Trigonal RuPt2Au from first principles

This crystal was derived from RuPt2Cu (R-3m; itself made from Pt by substitution) by replacing Cu by Au.

How was it computed?
We optimised the atoms and lattice with plane-wave PBE in VASP, keeping the symmetry. For comparison we relaxed it with the machine-learned potential PET-OMAD-S.

Computing times, on virtual CPUs of a shared server
Method | k-points | One run
PBE (VASP) | 15×15×15 | 4.9 min on 1 CPU
TPSS (VASP) | 15×15×15 | 4.5 min on 6 CPUs
PET-OMAD-S | n/a | under 1 s on 1 CPU
One run is the wall time to compute the 4-atom cell from scratch, at fixed geometry with those k-points, plus any analysis of its bands, orbitals and charges, which differs between methods.

The plasma energy is the unscreened one, from the bands' slopes on the Fermi surface, which was sampled on a fine grid of its own, and not on the k-mesh. It is not the plasmon's energy, which is shifted by transitions between bands. Among metals that have been measured, Drude fits to optical data mostly come within 10% of such values for simple and noble metals. They are up to about 40% lower for transition metals and their compounds, and lower still for strongly correlated ones. The mean over directions is a root mean square. Spin-orbit coupling can matter with Au and Pt: in tests on metals with 5d elements, it lowered the plasma energy by 5% typically and 17% at most. The product ρλ of resistivity and mean free path follows from the Fermi surface alone, which was sampled on a fine grid of its own, and not on the k-mesh. It assumes one mean free path λ for all electrons, and gives neither ρ nor λ by itself. The smaller it is, the less resistivity a thin film's or wire's surfaces add. As a guide to real films it is rough: among metals that have been measured, fits to resistivity against thickness match it for some, and are larger for most, at times tenfold. The mean over directions is a harmonic one, and can be far from the value in any one direction: here the values in the basal plane and along c differ by a factor of up to 1.6. Spin-orbit coupling can matter with Au and Pt: in tests on W and Pt, it raised ρλ by 10 to 25%.

Where are the atoms?
{"space_group": "R-3m (No. 166, hexagonal axes)", "abc_angstrom": [2.799, 2.799, 27.755], "angles": [90, 90, 120], "sites": [["Au", "3b", 0, 0, 0.5], ["Ru", "3a", 0, 0, 0], ["Pt", "6c", 0, 0, 0.2551]]}

What is known of its stability?
At 0 K, PET-OMAD-S finds no imaginary vibration in a supercell of 64 atoms. In PBE it is unstable against its elements.

What does the calculation predict?
Property | Method and value
Formation energy (eV/atom) | PBE gives 0.057, PET-OMAD-S gives 0.067
Volume per atom (Å³) | PBE gives 15.69, PET-OMAD-S gives 15.04
Drude plasma energy (mean over directions), in eV | PBE gives 6.29
Resistivity times mean free path, ρλ (mean over directions), in 10⁻¹⁶ Ω m² | PBE gives 6.43

It has no band gap in PBE, and the states at the Fermi level are mainly Pt d and Ru d.